Crystal record: Hf5TaSiC3 (P3m1)

Hf5TaSiC3 was built from Ti5TaSiC3 (P3m1; itself made from Ti3C2 by substitution) by replacing Ti by Hf.

We optimised the atoms and lattice with plane-wave r2SCAN in VASP, keeping the symmetry. For comparison we relaxed it with the machine-learned potential PET-OMat-S.

Computing times, on virtual CPUs of a shared Intel Xeon server
Method | k-points | One run
r2SCAN (VASP) | 12×12×2 | 6.3 min on 2 CPUs
MN15-L (VASP) | 12×12×2 | 13 min on 4 CPUs
revTPSS (VASP) | 12×12×2 | 6.2 min on 8 CPUs
HSE06 (VASP) | 12×12×2 | 33 min on 16 CPUs
PET-OMat-S | n/a | under 1 s on 1 CPU
One run is the wall time to compute the 10-atom cell from scratch, at fixed geometry with those k-points, plus any analysis of its bands, orbitals and charges, which differs between methods. HSE06 (VASP) takes its exact exchange from every second k-point along each axis.

A machine-learned potential finds that this structure, once disturbed, distorts and gains at least 135 meV per atom. The formation energy's elemental references include diamond-cubic C. Optical values are for the mean permittivity over polarisations, from direct transitions, broadened by 0.1 eV or more, and lack excitons, local fields and phonons. They have a k-mesh of their own (16×16×4), which can leave them a few per cent off. Free electrons have Gaussian fillings of 0.2 eV here, and an assumed damping of 0.1 eV. In tests on known metals, the reflectance of orange or red light was typically 5 points off, but up to 30 in coloured ones such as copper and gold. In tests on known crystals, the index and extinction at 193 nm were typically 0.1 off, and at times 0.6.

data_Hf5TaSiC3
_symmetry_space_group_name_H-M 'P3m1'
_symmetry_Int_Tables_number 156
_cell_length_a 3.223
_cell_length_b 3.223
_cell_length_c 17.685
_cell_angle_alpha 90
_cell_angle_beta 90
_cell_angle_gamma 120
loop_
_atom_site_label
_atom_site_fract_x
_atom_site_fract_y
_atom_site_fract_z
C1 0.3333 0.6667 0.9252
C2 0 0 0.3929
C3 0 0 0.0837
Si1 0.3333 0.6667 0.5856
Hf1 0.3333 0.6667 0.3228
Hf2 0.3333 0.6667 0.1502
Hf3 0 0 0.7041
Hf4 0.6667 0.3333 0.0061
Hf5 0.6667 0.3333 0.4647
Ta1 0 0 0.8647

Property | r2SCAN | PET-OMat-S
Formation energy (eV/atom) | −0.606 | −0.539
Volume per atom (Å³) | 15.91 | 16.11
Reflectance at 589 nm (%) | 51.6 | n/a
Refractive index at 589 nm | 3.39 | n/a
Extinction coefficient at 193 nm | 1.91 | n/a

It has no band gap in r2SCAN, and the states at the Fermi level are mainly Hf d and Ta d. It has none in HSE06 either. In GPAW, PBEsol gives an extinction coefficient at 193 nm of 1.84 (while in VASP it gives 2.01). All-electron WC in the program Elk has no result, as it failed a test of convergence.

At 0 K, PET-OMat-S finds it unstable, with imaginary vibration at the zone centre (down to 40i cm⁻¹).